ScRhIr2 (P4/mmm)

This crystal was built from ScRhPt2 (P4/mmm) by replacing Pt by Ir.

r2SCAN: meta-GGA DFT (our DFT code), gave the structure
HSE06: hybrid DFT (our DFT code), relaxed for itself
PBEsol: plane-wave DFT (our DFT code), relaxed for itself
PBEsol+SOC: plane-wave DFT (VASP), at the r2SCAN geometry

Computing times, on virtual CPUs of a shared AMD EPYC server
Method | k-points | One run
r2SCAN (our DFT code) | 10×10×10 | 34 s on 1 CPU
r2SCAN (VASP) | 10×10×10 | not given
PBEsol (our DFT code) | 10×10×10 | 24 s on 1 CPU
PBEsol+SOC (VASP) | 10×10×10 | not given
r2SCAN+rVV10 (our DFT code) | 10×10×10 | 26 s on 1 CPU
MS-B86bl (VASP) | 10×10×10 | not given
N12-SX (VASP) | 8×8×8 | not given
HSE06 (our DFT code) | 8×8×8 | 31 s on 4 CPUs
RPA@r2SCAN (VASP) | n/a | not given
PBEsol+DMFT (w2dynamics) | 14×14×14 | not given
One run is the wall time to compute the 4-atom cell from scratch, at fixed geometry with those k-points, plus any analysis of its bands, orbitals and charges, which differs between methods. N12-SX (VASP) takes its exact exchange from every second k-point along each axis. The RPA's time for a cell covers about twenty starts of its program, on the primitive cell and several k-meshes, which count as one run. DMFT's k-points and times are for primitive cells, which can have fewer atoms, and one run covers its bands and all the iterations of its loop.

The Fermi velocity is from interpolated bands, which at times puts it 10 to 20% too low. HSE06 tends to make a metal's bands too wide and its moments too large, so a GGA is often nearer to measurement. The density of states is a broadened average over interpolated bands, and can be 20% or more from the value at the Fermi level itself.

{"space_group": "P4/mmm (No. 123)", "abc_angstrom": [3.886, 3.886, 3.962], "angles": [90, 90, 90], "sites": [["Sc", "1a", 0, 0, 0], ["Rh", "1c", 0.5, 0.5, 0], ["Ir", "2e", 0, 0.5, 0.5]]}

Property | r2SCAN | HSE06 | PBEsol | PBEsol+SOC
Formation energy (eV/atom) | −0.665 | −0.730 | −0.594 | n/a
Volume per atom (Å³) | 14.96 | 14.80 | 14.69 | n/a
Bulk modulus (GPa) | n/a | 250 | 252 | n/a
Density of states at E_F (states/eV per atom) | 0.91 | 0.68 | 0.97 | 1.01
Shear modulus (GPa) | n/a | 129 | 122 | n/a
Debye temperature from elasticity (K) | n/a | 397 | 387 | n/a
Highest phonon at Γ (cm⁻¹) | 252 | 254 | 260 | n/a
Mean Fermi velocity (10⁵ m/s) | 4.3 | 5.3 | 4.1 | n/a

It has no band gap in r2SCAN, and the states at the Fermi level are mainly Ir d and Rh d. It has none in N12-SX or HSE06 either. The machine-learned potential SevenNet-0 disagrees on the shear modulus, giving 49 GPa. Dynamical mean-field theory (PBEsol+DMFT in w2dynamics; U = 4.5 eV and J = 0.67 eV on Rh d) describes the paramagnet at 600 K. Such results depend on U and J. The paramagnet is a Fermi liquid. It has a mass enhancement of 1.0 and no large unscreened d moment.

At 0 K, r2SCAN finds no imaginary vibration at the zone centre. The RPA's numerical error is about 5 meV per atom in a crystal with a clear gap and 15 in one without, or at times three times that, so it doesn't resolve smaller differences. In RPA@r2SCAN (VASP), at the r2SCAN geometry, this crystal's formation energy from the elements is −0.625 eV/atom.